Relaxed structures: RbAuSe2O8

In RbAuSe2O8, every Rb atom was replaced by K or Cs. Each began in the structure of RbAuSe2O8, and the atoms and the lattice relaxed within its symmetry.

KAuSe2O8 (P-1), relaxed in PBEsol (doubtful: two programs disagree under PBEsol):
{"group": "P-1", "cell": {"a": 4.381, "b": 5.92, "c": 9.305, "alpha": 108.05, "beta": 97.4, "gamma": 99.16}, "sites": [["Au", "1b", 0, 0, 0.5], ["K", "1a", 0, 0, 0], ["O", "2i", 0.1305, 0.4613, 0.1961], ["O", "2i", 0.2043, 0.9644, 0.3182], ["O", "2i", 0.3472, 0.286, 0.6106], ["O", "2i", 0.4835, 0.2041, 0.8921], ["Se", "2i", 0.3737, 0.718, 0.2421]]}

CsAuSe2O8 (P-1), unstable to distortion according to a learned potential, relaxed in PBEsol:
{"group": "P-1", "cell": {"a": 4.349, "b": 5.522, "c": 9.386, "alpha": 78.3, "beta": 89.46, "gamma": 76.22}, "sites": [["Au", "1g", 0, 0.5, 0.5], ["Cs", "1a", 0, 0, 0], ["O", "2i", 0.2007, 0.7271, 0.5867], ["O", "2i", 0.2205, 0.6043, 0.3201], ["O", "2i", 0.3323, 0.4272, 0.8688], ["O", "2i", 0.4493, 0.1411, 0.2305], ["Se", "2i", 0.4627, 0.6071, 0.7355]]}

KAuSe2O8 (P-1), held on the lattice of RbAuSe2O8, relaxed in r2SCAN:
{"group": "P-1", "cell": {"a": 4.342, "b": 5.238, "c": 9.201, "alpha": 75.26, "beta": 87.46, "gamma": 73.61}, "sites": [["Au", "1g", 0, 0.5, 0.5], ["K", "1a", 0, 0, 0], ["O", "2i", 0.2012, 0.7324, 0.5831], ["O", "2i", 0.214, 0.6119, 0.3072], ["O", "2i", 0.3173, 0.4191, 0.882], ["O", "2i", 0.4927, 0.1161, 0.2321], ["Se", "2i", 0.4468, 0.6102, 0.7408]]}

KAuSe2O8 (P-1), held on the lattice of RbAuSe2O8, relaxed in PBEsol:
{"group": "P-1", "cell": {"a": 4.334, "b": 5.379, "c": 9.201, "alpha": 75.78, "beta": 87.65, "gamma": 74.21}, "sites": [["Au", "1g", 0, 0.5, 0.5], ["K", "1a", 0, 0, 0], ["O", "2i", 0.1941, 0.726, 0.5876], ["O", "2i", 0.2145, 0.6166, 0.3103], ["O", "2i", 0.3258, 0.3995, 0.8826], ["O", "2i", 0.4894, 0.1388, 0.2231], ["Se", "2i", 0.4485, 0.5969, 0.7437]]}
